Relaxed structures: Mg2Cd3SeTe4

Films of Mg2Cd3SeTe4 with (010) faces were cut to different thicknesses. Each has the bulk's composition, and bare surfaces. Indices refer to the conventional cell of the ordered crystal (Cm). The in-plane lattice was held at the bulk's, and all atoms relaxed.

The (010) surface of Mg2Cd3SeTe4 (Cm), 4.6 Å film, relaxed in PBE (GPAW):
20
Lattice="22.9058 -0.0009 0 -0.0016 6.4307 0 0 0 15.2953" pbc="T T F"
Te 9.175 1.88 6.116
Te 4.511 1.817 6.236
Te 13.751 1.89 6.163
Te 18.382 1.862 6.241
Se 22.897 1.819 6.576
Mg 11.451 3.04 7.187
Mg 16.051 2.94 7.285
Cd 6.854 2.973 7.254
Cd 2.224 2.933 7.42
Cd 20.68 2.956 7.425
Cd 13.676 6.148 7.875
Cd 9.226 6.172 7.871
Mg 4.597 6.155 8.011
Cd 18.307 6.188 8.042
Mg -0.002 6.256 8.108
Se 11.443 5.035 8.72
Te 15.963 5.032 9.059
Te 2.297 5.105 9.133
Te 6.929 5.078 9.055
Te 20.627 5.095 9.179

The (010) surface of Mg2Cd3SeTe4 (Cm), 6.9 Å film, relaxed in PBE (GPAW):
30
Lattice="22.9058 -0.0009 0 -0.0016 6.4307 0 0 0 17.5907" pbc="T T F"
Te 4.538 1.548 6.296
Te 18.338 1.592 6.252
Te 9.265 1.655 6.294
Te 13.682 1.665 6.302
Se 22.894 1.59 6.518
Mg 16.037 2.952 6.914
Cd 2.205 2.891 6.999
Cd 6.868 2.92 6.957
Cd 20.684 2.909 6.979
Mg 11.469 3.15 7.01
Mg 4.584 0.224 8.795
Cd 9.307 0.284 8.795
Cd 13.642 0.285 8.795
Cd 18.285 0.292 8.795
Mg 22.894 0.353 8.795
Se 11.469 4.994 8.795
Te 15.979 4.986 8.795
Te 2.247 5.059 8.795
Te 6.919 5.054 8.795
Te 20.641 5.055 8.795
Cd 2.205 2.891 10.592
Cd 6.868 2.92 10.634
Cd 20.684 2.909 10.611
Mg 11.469 3.15 10.581
Mg 16.037 2.952 10.677
Se 22.894 1.59 11.072
Te 4.538 1.548 11.294
Te 18.338 1.592 11.338
Te 9.265 1.655 11.297
Te 13.682 1.665 11.289

The (010) surface of Mg2Cd3SeTe4 (Cm), 9.2 Å film, relaxed in PBE (GPAW):
40
Lattice="22.9058 -0.0009 0 -0.0016 6.4307 0 0 0 19.886" pbc="T T F"
Te 4.51 1.588 6.195
Te 18.362 1.617 6.216
Te 9.261 1.664 6.215
Te 13.686 1.663 6.26
Se 22.898 1.598 6.537
Cd 6.861 2.844 7.023
Mg 16.041 2.834 7.091
Cd 2.208 2.87 7.114
Cd 20.688 2.871 7.12
Mg 11.466 3.013 7.203
Mg 4.569 0.142 8.578
Cd 9.262 0.119 8.569
Cd 13.652 0.107 8.603
Cd 18.322 0.146 8.621
Mg 0.003 0.318 8.747
Te 6.879 4.974 8.845
Se 11.451 4.935 8.89
Te 16.001 4.912 8.914
Te 2.24 5.01 8.909
Te 20.687 4.996 8.932
Se -0.001 1.72 10.996
Te 4.549 1.698 10.972
Te 9.235 1.781 10.954
Te 13.693 1.795 10.977
Te 18.332 1.758 11.041
Mg 11.455 3.533 11.139
Cd 2.198 3.323 11.283
Cd 20.714 3.334 11.317
Cd 6.869 3.361 11.265
Mg 16.021 3.357 11.308
Mg 0.012 6.229 12.683
Mg 4.588 6.049 12.795
Cd 9.234 6.087 12.766
Cd 13.66 6.085 12.772
Cd 18.313 6.059 12.863
Se 11.445 4.814 13.349
Te 2.233 4.879 13.626
Te 6.908 4.833 13.67
Te 15.962 4.802 13.691
Te 20.713 4.879 13.671
